Relaxed structures: KScRu2O6

Hydrostatic pressure was applied to KScRu2O6. The atoms and the lattice relaxed at each pressure.

KScRu2O6 (P4/mmm), unstable to distortion according to a learned potential, relaxed in r2SCAN (VASP):
{"group": "P4/mmm", "cell": {"a": 3.935, "c": 7.432}, "sites": [["K", "1c", 0.5, 0.5, 0], ["O", "1a", 0, 0, 0], ["O", "1b", 0, 0, 0.5], ["O", "4i", 0, 0.5, 0.2982], ["Ru", "2g", 0, 0, 0.2496], ["Sc", "1d", 0.5, 0.5, 0.5]]}

KScRu2O6 (P4/mmm), unstable to distortion according to a learned potential, relaxed in AM05 (VASP):
{"group": "P4/mmm", "cell": {"a": 3.909, "c": 7.421}, "sites": [["K", "1c", 0.5, 0.5, 0], ["O", "1a", 0, 0, 0], ["O", "1b", 0, 0, 0.5], ["O", "4i", 0, 0.5, 0.2988], ["Ru", "2g", 0, 0, 0.2498], ["Sc", "1d", 0.5, 0.5, 0.5]]}

KScRu2O6 (P4/mmm), unstable to distortion according to a learned potential, relaxed in r2SCAN+rVV10 (VASP):
{"group": "P4/mmm", "cell": {"a": 3.923, "c": 7.42}, "sites": [["K", "1c", 0.5, 0.5, 0], ["O", "1a", 0, 0, 0], ["O", "1b", 0, 0, 0.5], ["O", "4i", 0, 0.5, 0.2981], ["Ru", "2g", 0, 0, 0.2494], ["Sc", "1d", 0.5, 0.5, 0.5]]}

KScRu2O6 (P4/mmm), unstable to distortion according to a learned potential, relaxed in vdW-DF-cx (SIESTA):
{"group": "P4/mmm", "cell": {"a": 3.92, "c": 7.475}, "sites": [["K", "1c", 0.5, 0.5, 0], ["O", "1a", 0, 0, 0], ["O", "1b", 0, 0, 0.5], ["O", "4i", 0, 0.5, 0.2995], ["Ru", "2g", 0, 0, 0.2491], ["Sc", "1d", 0.5, 0.5, 0.5]]}

KScRu2O6 (P4/mmm), at 3 GPa, relaxed in r2SCAN (VASP):
{"group": "P4/mmm", "cell": {"a": 3.913, "c": 7.406}, "sites": [["K", "1c", 0.5, 0.5, 0], ["O", "1a", 0, 0, 0], ["O", "1b", 0, 0, 0.5], ["O", "4i", 0, 0.5, 0.298], ["Ru", "2g", 0, 0, 0.2492], ["Sc", "1d", 0.5, 0.5, 0.5]]}

KScRu2O6 (P4/mmm), at 3 GPa, relaxed in PBEsol (Quantum ESPRESSO):
{"group": "P4/mmm", "cell": {"a": 3.88, "c": 7.396}, "sites": [["K", "1c", 0.5, 0.5, 0], ["O", "1a", 0, 0, 0], ["O", "1b", 0, 0, 0.5], ["O", "4i", 0, 0.5, 0.2987], ["Ru", "2g", 0, 0, 0.2492], ["Sc", "1d", 0.5, 0.5, 0.5]]}

KScRu2O6 (P4/mmm), at 3 GPa, relaxed in AM05 (VASP):
{"group": "P4/mmm", "cell": {"a": 3.886, "c": 7.397}, "sites": [["K", "1c", 0.5, 0.5, 0], ["O", "1a", 0, 0, 0], ["O", "1b", 0, 0, 0.5], ["O", "4i", 0, 0.5, 0.2984], ["Ru", "2g", 0, 0, 0.2495], ["Sc", "1d", 0.5, 0.5, 0.5]]}

KScRu2O6 (P4/mmm), at 3 GPa, relaxed in vdW-DF-cx (SIESTA):
{"group": "P4/mmm", "cell": {"a": 3.898, "c": 7.45}, "sites": [["K", "1c", 0.5, 0.5, 0], ["O", "1a", 0, 0, 0], ["O", "1b", 0, 0, 0.5], ["O", "4i", 0, 0.5, 0.2991], ["Ru", "2g", 0, 0, 0.2487], ["Sc", "1d", 0.5, 0.5, 0.5]]}

KScRu2O6 (P4/mmm), at 6 GPa, relaxed in r2SCAN (VASP):
{"group": "P4/mmm", "cell": {"a": 3.893, "c": 7.383}, "sites": [["K", "1c", 0.5, 0.5, 0], ["O", "1a", 0, 0, 0], ["O", "1b", 0, 0, 0.5], ["O", "4i", 0, 0.5, 0.2977], ["Ru", "2g", 0, 0, 0.249], ["Sc", "1d", 0.5, 0.5, 0.5]]}

KScRu2O6 (P4/mmm), at 6 GPa, relaxed in PBEsol (Quantum ESPRESSO):
{"group": "P4/mmm", "cell": {"a": 3.859, "c": 7.375}, "sites": [["K", "1c", 0.5, 0.5, 0], ["O", "1a", 0, 0, 0], ["O", "1b", 0, 0, 0.5], ["O", "4i", 0, 0.5, 0.2984], ["Ru", "2g", 0, 0, 0.2489], ["Sc", "1d", 0.5, 0.5, 0.5]]}

KScRu2O6 (P4/mmm), at 6 GPa, relaxed in AM05 (VASP):
{"group": "P4/mmm", "cell": {"a": 3.865, "c": 7.376}, "sites": [["K", "1c", 0.5, 0.5, 0], ["O", "1a", 0, 0, 0], ["O", "1b", 0, 0, 0.5], ["O", "4i", 0, 0.5, 0.2981], ["Ru", "2g", 0, 0, 0.2492], ["Sc", "1d", 0.5, 0.5, 0.5]]}

KScRu2O6 (P4/mmm), at 6 GPa, relaxed in vdW-DF-cx (SIESTA):
{"group": "P4/mmm", "cell": {"a": 3.878, "c": 7.427}, "sites": [["K", "1c", 0.5, 0.5, 0], ["O", "1a", 0, 0, 0], ["O", "1b", 0, 0, 0.5], ["O", "4i", 0, 0.5, 0.2988], ["Ru", "2g", 0, 0, 0.2484], ["Sc", "1d", 0.5, 0.5, 0.5]]}

KScRu2O6 (P4/mmm), at 12 GPa, relaxed in r2SCAN (VASP):
{"group": "P4/mmm", "cell": {"a": 3.855, "c": 7.341}, "sites": [["K", "1c", 0.5, 0.5, 0], ["O", "1a", 0, 0, 0], ["O", "1b", 0, 0, 0.5], ["O", "4i", 0, 0.5, 0.2973], ["Ru", "2g", 0, 0, 0.2484], ["Sc", "1d", 0.5, 0.5, 0.5]]}

KScRu2O6 (P4/mmm), at 12 GPa, relaxed in PBEsol (Quantum ESPRESSO):
{"group": "P4/mmm", "cell": {"a": 3.821, "c": 7.336}, "sites": [["K", "1c", 0.5, 0.5, 0], ["O", "1a", 0, 0, 0], ["O", "1b", 0, 0, 0.5], ["O", "4i", 0, 0.5, 0.2979], ["Ru", "2g", 0, 0, 0.2484], ["Sc", "1d", 0.5, 0.5, 0.5]]}

KScRu2O6 (P4/mmm), at 12 GPa, relaxed in AM05 (VASP):
{"group": "P4/mmm", "cell": {"a": 3.827, "c": 7.336}, "sites": [["K", "1c", 0.5, 0.5, 0], ["O", "1a", 0, 0, 0], ["O", "1b", 0, 0, 0.5], ["O", "4i", 0, 0.5, 0.2976], ["Ru", "2g", 0, 0, 0.2486], ["Sc", "1d", 0.5, 0.5, 0.5]]}

KScRu2O6 (P4/mmm), at 12 GPa, relaxed in r2SCAN+rVV10 (VASP):
{"group": "P4/mmm", "cell": {"a": 3.845, "c": 7.333}, "sites": [["K", "1c", 0.5, 0.5, 0], ["O", "1a", 0, 0, 0], ["O", "1b", 0, 0, 0.5], ["O", "4i", 0, 0.5, 0.2973], ["Ru", "2g", 0, 0, 0.2483], ["Sc", "1d", 0.5, 0.5, 0.5]]}

KScRu2O6 (P4/mmm), at 12 GPa, relaxed in vdW-DF-cx (SIESTA):
{"group": "P4/mmm", "cell": {"a": 3.839, "c": 7.386}, "sites": [["K", "1c", 0.5, 0.5, 0], ["O", "1a", 0, 0, 0], ["O", "1b", 0, 0, 0.5], ["O", "4i", 0, 0.5, 0.2984], ["Ru", "2g", 0, 0, 0.248], ["Sc", "1d", 0.5, 0.5, 0.5]]}
